Relaxed structures: NaBa2O6I

In NaBa2O6I, a fraction x of the Ba atoms was replaced by Sr. Every composition used one cell of 10 atoms with 2 of these sites, and the atoms and the lattice relaxed.

NaBa2O6I (Fm-3m), relaxed in PBEsol (GPAW) (doubtful):
{"group": "Fm-3m", "cell": {"a": 8.372}, "sites": [["Ba", "8c", 0.25, 0.25, 0.25], ["I", "4b", 0, 0, 0.5], ["Na", "4a", 0, 0, 0], ["O", "24e", 0, 0, 0.2702]]}

NaBa2O6I (Fm-3m), relaxed in LDA (VASP):
{"group": "Fm-3m", "cell": {"a": 8.204}, "sites": [["Ba", "8c", 0.25, 0.25, 0.25], ["I", "4b", 0, 0, 0.5], ["Na", "4a", 0, 0, 0], ["O", "24e", 0, 0, 0.271]]}

NaBa2O6I (Fm-3m), relaxed in HSEsol (VASP):
{"group": "Fm-3m", "cell": {"a": 8.25}, "sites": [["Ba", "8c", 0.25, 0.25, 0.25], ["I", "4b", 0, 0, 0.5], ["Na", "4a", 0, 0, 0], ["O", "24e", 0, 0, 0.275]]}

NaBa2O6I (Fm-3m), relaxed in WC (SIESTA):
{"group": "Fm-3m", "cell": {"a": 8.362}, "sites": [["Ba", "8c", 0.25, 0.25, 0.25], ["I", "4b", 0, 0, 0.5], ["Na", "4a", 0, 0, 0], ["O", "24e", 0, 0, 0.268]]}

NaBaSrO6I (F-43m), unstable to distortion according to a learned potential, relaxed in PBEsol (GPAW) (doubtful):
{"group": "F-43m", "cell": {"a": 8.272}, "sites": [["Ba", "4c", 0.25, 0.25, 0.25], ["I", "4b", 0, 0, 0.5], ["Na", "4a", 0, 0, 0], ["O", "24f", 0, 0, 0.2682], ["Sr", "4d", 0.25, 0.25, 0.75]]}

NaBaSrO6I (F-43m), unstable to distortion according to a learned potential, relaxed in LDA (VASP):
{"group": "F-43m", "cell": {"a": 8.106}, "sites": [["Ba", "4c", 0.25, 0.25, 0.25], ["I", "4b", 0, 0, 0.5], ["Na", "4a", 0, 0, 0], ["O", "24f", 0, 0, 0.2691], ["Sr", "4d", 0.25, 0.25, 0.75]]}

NaBaSrO6I (F-43m), unstable to distortion according to a learned potential, relaxed in HSEsol (VASP):
{"group": "F-43m", "cell": {"a": 8.15}, "sites": [["Ba", "4c", 0.25, 0.25, 0.25], ["I", "4b", 0, 0, 0.5], ["Na", "4a", 0, 0, 0], ["O", "24f", 0, 0, 0.273], ["Sr", "4d", 0.25, 0.25, 0.75]]}

NaBaSrO6I (F-43m), unstable to distortion according to a learned potential, relaxed in WC (SIESTA):
{"group": "F-43m", "cell": {"a": 8.261}, "sites": [["Ba", "4c", 0.25, 0.25, 0.25], ["I", "4b", 0, 0, 0.5], ["Na", "4a", 0, 0, 0], ["O", "24f", 0, 0, 0.2662], ["Sr", "4d", 0.25, 0.25, 0.75]]}

NaSr2O6I (Fm-3m), unstable to distortion according to a learned potential, relaxed in PBEsol (GPAW) (doubtful):
{"group": "Fm-3m", "cell": {"a": 8.162}, "sites": [["I", "4b", 0, 0, 0.5], ["Na", "4a", 0, 0, 0], ["O", "24e", 0, 0, 0.2662], ["Sr", "8c", 0.25, 0.25, 0.25]]}

NaSr2O6I (Fm-3m), unstable to distortion according to a learned potential, relaxed in LDA (VASP):
{"group": "Fm-3m", "cell": {"a": 7.997}, "sites": [["I", "4b", 0, 0, 0.5], ["Na", "4a", 0, 0, 0], ["O", "24e", 0, 0, 0.267], ["Sr", "8c", 0.25, 0.25, 0.25]]}

NaSr2O6I (Fm-3m), unstable to distortion according to a learned potential, relaxed in HSEsol (VASP):
{"group": "Fm-3m", "cell": {"a": 8.034}, "sites": [["I", "4b", 0, 0, 0.5], ["Na", "4a", 0, 0, 0], ["O", "24e", 0, 0, 0.2707], ["Sr", "8c", 0.25, 0.25, 0.25]]}

NaSr2O6I (Fm-3m), unstable to distortion according to a learned potential, relaxed in WC (SIESTA):
{"group": "Fm-3m", "cell": {"a": 8.149}, "sites": [["I", "4b", 0, 0, 0.5], ["Na", "4a", 0, 0, 0], ["O", "24e", 0, 0, 0.2642], ["Sr", "8c", 0.25, 0.25, 0.25]]}
